Crystal record: WNbRh3Al7 (P312)

WNbRh3Al7 was modelled from WMoPt3Al7 (P312; itself made from WAl5 by substitution) by replacing Pt by Rh, then replacing Mo by Nb.

How was it computed?
We optimised the atoms and lattice with plane-wave PBE in VASP, keeping the symmetry. For comparison we relaxed it with the machine-learned potential PET-OMAD-S.

Computing times, on virtual CPUs of a shared server
Method | k-points | Work | Runs | Total CPU time
PBE (VASP) | 8×8×4 | 4 cells of 12 atoms, relaxed | 19 | 2.3 h
PET-OMAD-S | n/a | 4 cells of 12 atoms, relaxed, some with phonons and elastic constants | 129 | 3.8 min
This crystal was computed as one of a series. A total includes any relaxation, mostly from another method's geometry, and further runs for band edges, spin states, other properties or references, whose cells and meshes can differ.

Where are the atoms?
The crystal is trigonal (P312). Its primitive cell in extended XYZ format, in Å:
12
Lattice="0 -4.2926 2.4783 0 4.2926 2.4783 -8.6041 0 0" pbc="T T T"
Al 0 0 0
Al -6.344 -0.002 1.675
Al -2.26 -2.841 3.314
Al -2.26 -1.449 0.839
Al -6.344 -2.841 1.643
Al -6.344 -1.449 4.117
Al -2.26 -0.002 3.282
Nb 0 1.431 2.478
W -4.302 -1.431 2.478
Rh -4.302 0 0
Rh -4.302 1.431 2.478
Rh 0 -1.431 2.478

What is known of its stability?
At 0 K, PET-OMAD-S finds no imaginary vibration in a supercell of 48 atoms.

What does the calculation predict?
Formation energy (eV/atom): PBE gives −0.382, PET-OMAD-S gives −0.397
Volume per atom (Å³): PBE gives 15.26, PET-OMAD-S gives 14.79
Bulk modulus (GPa): PET-OMAD-S gives 153

It has no band gap in PBE, and the states at the Fermi level are mainly Rh d, W d and Nb d.